Relaxed structures: GaAl4As5

One point defect at a time was put into GaAl4As5: As vacancy (next to 2 Al and 2 Ga); As vacancy (next to 3 Al and 1 Ga); Ga interstitial. The perfect cell has 30 atoms. Its lattice was held, and the atoms relaxed.

A neutral As vacancy (next to 2 Al and 2 Ga) in GaAl4As5 (Imm2), 30-atom cell, relaxed in LDA (VASP):
29
Lattice="5.6335 3.9914 0 -5.6335 7.9829 0 -2.8168 -1.9957 9.9693" pbc="T T T"
As -1.387 2.031 0
Ga 5.431 3.85 0
Ga 0.046 4.013 0
As -1.439 5.953 0
Ga -0.259 8.103 0
Al -2.658 9.945 1.723
As 1.497 3.948 1.946
As -4.218 8.005 1.927
As 1.308 8.007 1.938
Al -2.858 5.97 1.988
Al 2.79 6.029 1.953
As -1.381 9.997 3.883
Al 0.049 0.037 4.004
As -1.412 2.009 3.969
Al 0.046 3.971 3.961
As -1.405 5.96 3.969
Al -0.001 7.969 3.991
Al -2.77 1.975 6.008
Al 2.866 2.033 5.966
As -4.222 3.964 6
As 1.405 4.004 6
Al -2.818 5.973 5.979
As -4.198 8.001 6.087
As -1.32 1.952 8.023
Al -5.675 3.974 7.982
Al -0.027 4.033 8.016
As -7.034 6.01 8.043
As -1.508 6.011 8.031
Al -5.474 7.95 8.246

A neutral As vacancy (next to 3 Al and 1 Ga) in GaAl4As5 (Imm2), 30-atom cell, relaxed in LDA (VASP):
29
Lattice="5.6335 3.9914 0 -5.6335 7.9829 0 -2.8168 -1.9957 9.9693" pbc="T T T"
As -1.409 1.993 0.012
Ga -0.009 3.976 0.029
As -1.397 6.022 0.027
As -1.487 9.917 0.009
Ga -5.675 7.938 0.445
As 1.458 3.91 1.977
Al 2.797 6.031 1.976
Al -2.812 6.173 2.025
As 1.416 8.109 1.994
Al -2.882 9.72 2.039
Al -5.519 7.983 3.525
As -1.369 1.964 3.927
Al 0.006 3.979 3.94
As -1.382 6.018 3.996
Al 0.019 8.023 4.003
As -1.391 10.014 3.985
As -4.277 7.984 5.791
Al -2.786 1.972 5.964
As -4.19 3.998 5.99
As 1.406 3.988 5.962
Al -2.815 6.023 5.984
Al -2.814 9.968 6.048
Al -5.669 7.94 7.899
As -1.412 1.989 7.983
Al -5.633 4.031 7.993
Al 0.004 3.983 7.967
As -1.389 6.006 7.983
As -7.137 5.966 8.177
Ga -2.806 6.013 9.965

A neutral Ga interstitial in GaAl4As5 (Imm2), 30-atom cell, relaxed in LDA (VASP):
31
Lattice="5.6335 3.9914 0 -5.6335 7.9829 0 -2.8168 -1.9957 9.9693" pbc="T T T"
As -1.388 1.992 0.004
Al -2.733 5.972 1.829
Al 2.82 2.005 1.969
As 1.411 3.988 1.978
Al 2.809 5.984 1.961
As -4.227 7.987 1.976
As 1.388 7.971 1.974
Al -0.113 0.134 3.982
As -1.491 2.085 3.989
Al 0.028 3.971 3.98
As -1.444 5.907 3.991
Ga -4.217 5.999 3.985
Al -0.102 7.891 3.985
As -1.451 9.99 3.989
Al -2.824 1.989 6.018
Al 2.817 2.009 6.007
As -4.246 3.973 6.001
As 1.405 3.99 5.986
As -4.23 7.994 5.991
Al -2.74 5.974 6.148
As -1.388 1.982 7.979
Al -5.637 4.022 7.984
Al 0.024 3.963 7.988
As -7.047 5.986 7.991
Al -5.641 7.969 7.984
As -1.323 5.986 8.072
As -4.132 3.992 9.879
Ga -2.791 1.971 9.957
Ga 2.804 1.992 9.962
Ga -2.822 6.022 9.966
As -4.221 7.988 9.961
